Computed properties of Na2H4GaO4Cl (P4/nmm)

This crystal was built from Na2H4AlO4Cl (P4/nmm) by replacing Al by Ga.

Method
VASP relaxed the cell in PBEsol, with PBE PAW potentials (H, O, Na_pv, Cl, Ga_d), a 520 eV cutoff, Gaussian smearing of 0.02 eV. That geometry also served for G0W0@r2SCAN (VASP).

Computing times, on virtual CPUs of a shared AMD EPYC server
Method | k-points | One run
PBEsol (VASP) | 3×3×4 | 2.3 min on 1 CPU
mBJ (VASP) | 3×3×4 | 4 min on 2 CPUs
DD-r2SCANH (VASP) | 2×2×3 | 3.4 min on 8 CPUs
HSE06 (VASP) | 2×2×3 | 2.6 min on 8 CPUs
G0W0@r2SCAN (VASP) | 2×2×3 | 4.1 min on 16 CPUs
evGW0@r2SCAN (VASP) | 1×1×2 | 5.8 min on 4 CPUs
G0W0+BSE (VASP) | 3×3×4 | 8.4 min on 16 CPUs
One run is the wall time to compute the 24-atom cell from scratch, at fixed geometry with those k-points, plus any analysis of its bands, orbitals and charges, which differs between methods. One run of DD-r2SCANH (VASP) leaves out the run for its permittivity. The time of a method with +BSE in its name includes its semilocal bands and screening, but not the run whose gap it borrows.

The G0W0@r2SCAN gap is rough, as its basis and k-mesh aren't fully converged.

Structure
The crystal is tetragonal (P4/nmm). Its primitive cell in POSCAR format:
Na2H4GaO4Cl
1.0
7.6213 0 0
0 7.6213 0
0 0 4.9806
H O Na Ga Cl
8 8 4 2 2
Direct
0.2047 0.5 0.1033
0.7953 0.5 0.1033
0.7047 0 0.8967
0.2953 0 0.8967
0.5 0.7953 0.8967
0.5 0.2047 0.8967
0 0.2953 0.1033
0 0.7047 0.1033
0.3068 0.5 0.2255
0.6932 0.5 0.2255
0.8068 0 0.7745
0.1932 0 0.7745
0.5 0.6932 0.7745
0.5 0.3068 0.7745
0 0.1932 0.2255
0 0.8068 0.2255
0.25 0.25 0.5
0.75 0.75 0.5
0.25 0.75 0.5
0.75 0.25 0.5
0.5 0.5 0
0 0 0
0 0.5 0.7905
0.5 0 0.2095

Properties
Band gap (eV): PBEsol gives 4.12, G0W0@r2SCAN gives 7.33
Formation energy (eV/atom): PBEsol gives −1.514
Volume per atom (Å³): PBEsol gives 12.05
Mean static permittivity: PBEsol gives 6.3

In PBEsol the gap is direct; the valence edge is mainly O p. The self-consistent evGW0@r2SCAN in the program VASP gives a band gap of 7.77 eV. Excitons were added by the Bethe-Salpeter equation (G0W0+BSE, in VASP), on PBEsol bands moved rigidly to the gap of G0W0@r2SCAN. In tests, such excitons' binding energies lay up to 35% above those of published calculations. The ions are held still. In a polar crystal their screening weakens the real binding, at times severalfold if it is well under 1 eV. The equation's k-mesh and limited bands can put its refractive index 5% off, or 10% near the absorption edge. Too narrow a borrowed gap puts the excitons too low by as much, and an index too high. In G0W0+BSE, the lowest direct exciton's binding energy is 1.27 eV and the mean refractive index at 589 nm is 1.60. The binding energy counts from the smallest direct gap, and that exciton is dark or weak.

Stability
At 0 K, PBEsol finds no imaginary vibration at the zone centre.